Tetragonal UMn2Sn2 from first principles

This crystal was modelled from UMn2Ge2 (I4/mmm) by replacing Ge by Sn.

Method
We optimised the atoms and lattice with plane-wave PBEsol in our DFT code, keeping the symmetry. We then ran the hybrid HSE06 (our DFT code) on the result.

Computing times, on virtual CPUs of a shared AMD EPYC server
Method | k-points | One run
PBEsol (our DFT code) | 9×9×9 | 1.8 min on 1 CPU
MS0 (VASP) | 9×9×9 | not given
r2SCAN (VASP) | 9×9×9 | not given
HSE06 (our DFT code) | 7×7×7 | 4.3 min on 8 CPUs
One run is the wall time to compute the 5-atom cell from scratch, at fixed geometry with those k-points, plus any analysis of its bands, orbitals and charges, which differs between methods.

A machine-learned potential finds that this structure, once disturbed, distorts and gains at least 236 meV per atom. The formation energy's elemental references include antiferromagnetic fcc Mn. In compounds of U, Np and Pu the orbital moment opposes the spin and is usually the larger, so a spin moment doesn't compare with a measured moment. Several 5f metals to which DFT gives moments, such as δ-Pu and UAl2, really have no magnetic order. Spin-orbit coupling is strong in a 5f shell, and a method leaves it out unless its name or settings say otherwise. PBEsol: Without a Hubbard U, the 5f levels lie too near the Fermi level, and PBEsol's volumes for magnetic 5f compounds are typically 4 to 5% below the measured ones. HSE06: A partly filled 5f shell can settle in one of several states, which need not be the lowest, nor the same in every cell. HSE06 tends to make a metal's bands too wide and its moments too large, so a GGA is often nearer to measurement. Bulk UMn2Sn2 was computed with parallel spins. At its relaxed geometry under PBEsol, the lower of two antiparallel starts ends about 25 meV per magnetic atom lower, so the moment, gap and stability given are not the ground state's.

Structure
data_UMn2Sn2
_symmetry_space_group_name_H-M 'I4/mmm'
_symmetry_Int_Tables_number 139
_cell_length_a 4.034
_cell_length_b 4.034
_cell_length_c 12.054
_cell_angle_alpha 90
_cell_angle_beta 90
_cell_angle_gamma 90
loop_
_atom_site_label
_atom_site_fract_x
_atom_site_fract_y
_atom_site_fract_z
Mn1 0 0.5 0.25
Sn1 0 0 0.3829
U1 0 0 0

Properties
Property | Method and value
Formation energy (eV/atom) | PBEsol gives 0.306
Spin moment per atom (μB) | PBEsol gives 1.43, HSE06 gives 2.16
Volume per atom (Å³) | PBEsol gives 19.61
Bulk modulus (GPa) | PBEsol gives 95

It has no band gap in PBEsol, and the states at the Fermi level are mainly U f and Mn d. It has none in HSE06 either. The machine-learned potential PET-OMat-S disagrees on the volume per atom, giving 21.72 Å³.

Stability
At 0 K, PBEsol finds no imaginary vibration at the zone centre, though the machine-learned potential PET-OMat-S finds it unstable against strain. In PBEsol it is unstable against its elements.